Co2PdNiGe8 (C2)

This crystal was modelled from Co3NiGe8 (C2; itself made from CoGe2 by substitution) by replacing 33.3% of the Co by Pd in an ordered pattern.

VASP relaxed the cell in r2SCAN, with PBE PAW potentials (Co, Ni, Ge_d, Pd), a 500 eV cutoff, Gaussian smearing of 0.1 eV. A copy was also relaxed with PBEsol (Quantum ESPRESSO) and the machine-learned potential PET-OMat-S.

Computing times, on virtual CPUs of a shared Intel Xeon server
Method | k-points | One run
r2SCAN (VASP) | 6×6×6 | not given
r2SCAN (GPAW) | 6×6×6 | 6.7 min on 8 CPUs
PBEsol (Quantum ESPRESSO) | 6×6×6 | not given
PET-OMat-S | n/a | under 1 s on 1 CPU
One run is the wall time to compute the 12-atom cell from scratch, at fixed geometry with those k-points, plus any analysis of its bands, orbitals and charges, which differs between methods.

The properties listed below are for a state with no moment on Co or Ni. The density of states is a broadened average over interpolated bands, and can be 20% or more from the value at the Fermi level itself.

Property | r2SCAN | PBEsol | PET-OMat-S
Formation energy (eV/atom) | −0.081 | −0.236 | −0.165
Volume per atom (Å³) | 15.04 | 14.87 | 15.56
Bulk modulus (GPa) | n/a | n/a | 116
Density of states within 0.4 eV of E_F (states/eV per atom) | 0.29 | 0.31 | n/a

It has no band gap in r2SCAN.

At 0 K, PET-OMat-S finds no imaginary vibration at the zone centre. Its r2SCAN energy of mixing from Co3NiGe8 and Pd3NiGe8 in the C2 structure is +8 meV/atom.

data_Co2PdNiGe8
_symmetry_space_group_name_H-M 'C2'
_symmetry_Int_Tables_number 5
_cell_length_a 5.721
_cell_length_b 11.041
_cell_length_c 5.716
_cell_angle_alpha 90
_cell_angle_beta 90.06
_cell_angle_gamma 90
loop_
_atom_site_label
_atom_site_fract_x
_atom_site_fract_y
_atom_site_fract_z
Pd1 0 0.6198 0
Co1 0 0.3819 0
Co2 0 0.8853 0.5
Ni1 0 0.1172 0.5
Ge1 0.1596 0.4937 0.6507
Ge2 0.3497 0.4916 0.1591
Ge3 0.2455 0.2566 0.2602
Ge4 0.2397 0.256 0.7459